Crystal record: Au3Bi2PS6 (P-3m1)

Au3Bi2PS6 was modelled from Ag3Bi2SbS6 (P3m1; itself made from AgBiS2 by substitution) by replacing Sb by P, then replacing Ag by Au.

Method
The geometry is from PBE (VASP, 500 eV cutoff) under symmetry constraints. Values from the machine-learned potential MACE-MPA-0 follow a separate relaxation.

Computing times, on virtual CPUs of a shared server
Method | k-points | One run
PBE (VASP) | 9×9×2 | 4.1 min on 1 CPU
TPSS (VASP) | 9×9×2 | 12 min on 1 CPU
HSE06 (VASP) | 5×5×1 | 13 min on 4 CPUs
MACE-MPA-0 | n/a | under 1 s on 1 CPU
One run is the wall time to compute the 12-atom cell from scratch, at fixed geometry with those k-points, plus any analysis of its bands, orbitals and charges, which differs between methods.

A machine-learned potential finds that this structure, once disturbed, distorts and gains at least 201 meV per atom. The density of states is a broadened average over interpolated bands, and can be 20% or more from the value at the Fermi level itself. The formation energy's elemental references include orthorhombic P and the S8 molecule.

Structure
The crystal is trigonal (P-3m1). Its primitive cell in extended XYZ format, in Å:
12
Lattice="3.9051 0 0 -1.9525 3.3819 0 0 0 18.5638" pbc="T T T"
S 1.953 1.127 10.88
S 0 0 13.871
S 0 2.255 17.379
S 0 0 4.401
S 1.953 1.127 1.787
S 0 2.255 7.372
Au 0 2.255 12.376
Au 1.953 1.127 5.794
Au 0 0 0.394
P 0 2.255 3.094
Bi 1.953 1.127 15.634
Bi 0 0 9.118

Properties
Method | Formation energy (eV/atom) | Volume per atom (Å³) | Density of states within 0.4 eV of E_F (states/eV per atom)
PBE | 0.077 | 20.43 | 0.25
MACE-MPA-0 | 0.085 | 20.57 | n/a

It has no band gap in PBE, and the states at the Fermi level are mainly S p and Au d. With 12×12×3 k-points in place of 9×9×2, PBE gives a density of states within 0.4 eV of E_F of 0.27 states/eV per atom. Local-orbital PBEsol in the program SIESTA disagrees on the formation energy, giving −0.049 eV/atom.

Stability
At 0 K, MACE-MPA-0 finds it unstable, with imaginary vibration at the zone centre (down to 266i cm⁻¹). In PBE it is unstable against its elements.